Computed properties of Mg3Zn5Se2Te6 (R3m)

Mg3Zn5Se2Te6 was modelled from Mg3Cd5Se2Te6 (R3m; itself made from CdTe by substitution) by replacing Cd by Zn.

LDA: plane-wave DFT (our DFT code), gave the structure
PET-OMat-S: machine-learned potential, relaxed for itself
PBE: plane-wave DFT (VASP), at the LDA geometry

Computing times, on virtual CPUs of a shared Intel Xeon (Granite Rapids) server
Method | k-points | One run
LDA (our DFT code) | 7×7×1 | 2.5 min on 2 CPUs
PBE (VASP) | 7×7×1 | not given
PET-OMat-S | n/a | under 1 s on 1 CPU
One run is the wall time to compute the 16-atom cell from scratch, at fixed geometry with those k-points, plus any analysis of its bands, orbitals and charges, which differs between methods.

Spin-orbit coupling is left out of the properties listed below, though the crystal holds Te.

data_Mg3Zn5Se2Te6
_symmetry_space_group_name_H-M 'R3m'
_symmetry_Int_Tables_number 160
_cell_length_a 4.244
_cell_length_b 4.244
_cell_length_c 83.98
_cell_angle_alpha 90
_cell_angle_beta 90
_cell_angle_gamma 120
loop_
_atom_site_label
_atom_site_fract_x
_atom_site_fract_y
_atom_site_fract_z
Mg1 0 0 0.995
Mg2 0 0 0.3744
Mg3 0 0 0.8773
Se1 0 0 0.2827
Se2 0 0 0.6526
Zn1 0 0 0.751
Zn2 0 0 0.1255
Zn3 0 0 0.4999
Zn4 0 0 0.2539
Zn5 0 0 0.6238
Te1 0 0 0.0278
Te2 0 0 0.4072
Te3 0 0 0.7819
Te4 0 0 0.1563
Te5 0 0 0.5308
Te6 0 0 0.9101

Property | Method and value
Band gap (eV) | LDA gives 0.75, PBE gives 0.93
Formation energy (eV/atom) | LDA gives −0.612, PET-OMat-S gives −0.675
Volume per atom (Å³) | LDA gives 27.30, PET-OMat-S gives 29.68
Bulk modulus (GPa) | PET-OMat-S gives 40
Harmonic-mean electron mass (m_e) | LDA gives 0.160
Harmonic-mean hole mass (m_e) | LDA gives 0.29

In LDA the gap is direct; the valence edge is mainly Te p.

At 0 K, PET-OMat-S finds no imaginary vibration in a supercell of 64 atoms.